Relaxed structures: CaZrPbO5

In CaZrPbO5, every Ca atom was replaced by Mg, Zn, Sr or Cd. Each began in the structure of CaZrPbO5, and the atoms and the lattice relaxed within its symmetry.

MgZrPbO5 (P-1), relaxed in PBEsol:
{"group": "P-1", "cell": {"a": 5.402, "b": 6.038, "c": 7.431, "alpha": 108.24, "beta": 90.07, "gamma": 116.16}, "sites": [["Mg", "2i", 0.3693, 0.7345, 0.2753], ["O", "2i", 0.0135, 0.3588, 0.6458], ["O", "2i", 0.1976, 0.0058, 0.7513], ["O", "2i", 0.2552, 0.8386, 0.0559], ["O", "2i", 0.3242, 0.3714, 0.1521], ["O", "2i", 0.4121, 0.1613, 0.4518], ["Pb", "2i", 0.3648, 0.7195, 0.7671], ["Zr", "1a", 0, 0, 0], ["Zr", "1b", 0, 0, 0.5]]}

ZnZrPbO5 (P-1), relaxed in PBEsol:
{"group": "P-1", "cell": {"a": 5.445, "b": 6.009, "c": 7.375, "alpha": 106.72, "beta": 92.66, "gamma": 115.02}, "sites": [["O", "2i", 0.0261, 0.3624, 0.6558], ["O", "2i", 0.16, 0.9655, 0.7462], ["O", "2i", 0.272, 0.8518, 0.07], ["O", "2i", 0.3286, 0.3669, 0.1335], ["O", "2i", 0.418, 0.1884, 0.4756], ["Pb", "2i", 0.3733, 0.729, 0.7593], ["Zn", "2i", 0.3345, 0.696, 0.2676], ["Zr", "1a", 0, 0, 0], ["Zr", "1b", 0, 0, 0.5]]}

SrZrPbO5 (P-1), relaxed in PBEsol:
{"group": "P-1", "cell": {"a": 5.74, "b": 6.36, "c": 7.683, "alpha": 107.36, "beta": 97.19, "gamma": 110.2}, "sites": [["O", "2i", 0.0505, 0.6766, 0.8822], ["O", "2i", 0.1187, 0.9795, 0.2553], ["O", "2i", 0.2785, 0.8634, 0.5607], ["O", "2i", 0.3015, 0.343, 0.6181], ["O", "2i", 0.3853, 0.2114, 0.0142], ["Pb", "2i", 0.3396, 0.6921, 0.7391], ["Sr", "2i", 0.3311, 0.6977, 0.2118], ["Zr", "1a", 0, 0, 0], ["Zr", "1b", 0, 0, 0.5]]}

CdZrPbO5 (P-1), relaxed in PBEsol:
{"group": "P-1", "cell": {"a": 5.494, "b": 6.274, "c": 7.581, "alpha": 107.96, "beta": 90.8, "gamma": 115.55}, "sites": [["Cd", "2i", 0.3473, 0.7115, 0.2579], ["O", "2i", 0.0075, 0.3442, 0.1352], ["O", "2i", 0.1901, 0.0188, 0.2572], ["O", "2i", 0.2473, 0.8447, 0.5563], ["O", "2i", 0.3153, 0.3583, 0.6458], ["O", "2i", 0.409, 0.1657, 0.9605], ["Pb", "2i", 0.3668, 0.7263, 0.7617], ["Zr", "1a", 0, 0, 0], ["Zr", "1b", 0, 0, 0.5]]}

SrZrPbO5 (P-1), held on the lattice of CaZrPbO5, relaxed in r2SCAN:
{"group": "P-1", "cell": {"a": 5.524, "b": 6.346, "c": 7.617, "alpha": 108.32, "beta": 92.29, "gamma": 114.29}, "sites": [["O", "2i", 0.0932, 0.7025, 0.8788], ["O", "2i", 0.1624, 0.9972, 0.2544], ["O", "2i", 0.2583, 0.8568, 0.5556], ["O", "2i", 0.33, 0.3482, 0.606], ["O", "2i", 0.3861, 0.264, 0.0299], ["Pb", "2i", 0.3972, 0.7103, 0.7189], ["Sr", "2i", 0.3217, 0.67, 0.1972], ["Zr", "1a", 0, 0, 0], ["Zr", "1b", 0, 0, 0.5]]}

SrZrPbO5 (P-1), held on the lattice of CaZrPbO5, relaxed in PBEsol:
{"group": "P-1", "cell": {"a": 5.509, "b": 6.328, "c": 7.605, "alpha": 108.4, "beta": 92.07, "gamma": 114.42}, "sites": [["O", "2i", 0.0938, 0.7025, 0.8777], ["O", "2i", 0.1597, 0.9931, 0.2528], ["O", "2i", 0.2555, 0.855, 0.5529], ["O", "2i", 0.3363, 0.346, 0.603], ["O", "2i", 0.386, 0.2671, 0.0311], ["Pb", "2i", 0.3992, 0.7093, 0.7159], ["Sr", "2i", 0.3211, 0.6691, 0.1954], ["Zr", "1a", 0, 0, 0], ["Zr", "1b", 0, 0, 0.5]]}
